Relaxed structures: Ga3Te4

The amount of Zn in Ga3Te4 was varied, by putting it in place of one Ga atom (4-fold site) in cells of 28 and 14 atoms. In each cell the atoms and the lattice relaxed.

Ga3Te4 (Fd-3m), relaxed in PBE (GPAW):
{"group": "Fd-3m", "origin": 2, "cell": {"a": 11.836}, "sites": [["Ga", "8b", 0.125, 0.125, 0.625], ["Ga", "16c", 0, 0, 0], ["Te", "32e", 0.0071, 0.0071, 0.2429]]}

Zn substituting for Ga (4-fold site) in Ga3Te4 (Fd-3m), 8.33% Zn, relaxed in r2SCAN (VASP):
{"group": "C222", "cell": {"a": 11.663, "b": 11.672, "c": 11.772}, "sites": [["Ga", "2c", 0, 0.5, 0.5], ["Ga", "4k", 0.25, 0.25, 0.7515], ["Ga", "8l", 0.1242, 0.1241, 0.3705], ["Ga", "8l", 0.1284, 0.3715, 0.1239], ["Te", "8l", 0.1176, 0.3824, 0.8822], ["Te", "8l", 0.119, 0.119, 0.6171], ["Te", "8l", 0.131, 0.131, 0.132], ["Te", "8l", 0.1312, 0.3688, 0.368], ["Zn", "2a", 0, 0, 0]]}

Zn substituting for Ga (4-fold site) in Ga3Te4 (Fd-3m), 8.33% Zn, relaxed in PBE (GPAW):
{"group": "C222", "cell": {"a": 11.771, "b": 11.772, "c": 11.864}, "sites": [["Ga", "2b", 0, 0.5, 0], ["Ga", "4k", 0.25, 0.25, 0.7483], ["Ga", "8l", 0.1244, 0.1244, 0.1288], ["Ga", "8l", 0.1289, 0.3711, 0.3774], ["Te", "8l", 0.1166, 0.3834, 0.6179], ["Te", "8l", 0.1184, 0.1184, 0.8833], ["Te", "8l", 0.1311, 0.1311, 0.368], ["Te", "8l", 0.1317, 0.3683, 0.133], ["Zn", "2d", 0, 0, 0.5]]}

Zn substituting for Ga (4-fold site) in Ga3Te4 (Fd-3m), 8.33% Zn, relaxed in LDA (CP2K):
{"group": "C222", "cell": {"a": 11.509, "b": 11.512, "c": 11.653}, "sites": [["Ga", "2c", 0, 0.5, 0.5], ["Ga", "4k", 0.25, 0.25, 0.7518], ["Ga", "8l", 0.1238, 0.1238, 0.3699], ["Ga", "8l", 0.1282, 0.3717, 0.124], ["Te", "8l", 0.1174, 0.3827, 0.8828], ["Te", "8l", 0.1192, 0.1192, 0.6157], ["Te", "8l", 0.1307, 0.1307, 0.1316], ["Te", "8l", 0.1315, 0.3684, 0.367], ["Zn", "2a", 0, 0, 0]]}

Zn substituting for Ga (4-fold site) in Ga3Te4 (Fd-3m), 16.7% Zn, relaxed in r2SCAN (VASP):
{"group": "I-4m2", "cell": {"a": 8.257, "c": 11.676}, "sites": [["Ga", "2a", 0, 0, 0], ["Ga", "8i", 0, 0.2432, 0.6217], ["Te", "8i", 0, 0.2373, 0.3814], ["Te", "8i", 0, 0.2651, 0.8675], ["Zn", "2c", 0, 0.5, 0.25]]}

Zn substituting for Ga (4-fold site) in Ga3Te4 (Fd-3m), 16.7% Zn, relaxed in PBE (GPAW):
{"group": "I-4m2", "cell": {"a": 8.327, "c": 11.772}, "sites": [["Ga", "2a", 0, 0, 0], ["Ga", "8i", 0, 0.2435, 0.6218], ["Te", "8i", 0, 0.2368, 0.3816], ["Te", "8i", 0, 0.2664, 0.8668], ["Zn", "2c", 0, 0.5, 0.25]]}

Zn substituting for Ga (4-fold site) in Ga3Te4 (Fd-3m), 16.7% Zn, relaxed in LDA (CP2K):
{"group": "I-4m2", "cell": {"a": 8.156, "c": 11.532}, "sites": [["Ga", "2a", 0, 0, 0], ["Ga", "8i", 0, 0.2436, 0.6219], ["Te", "8i", 0, 0.2375, 0.3812], ["Te", "8i", 0, 0.2659, 0.8671], ["Zn", "2c", 0, 0.5, 0.25]]}
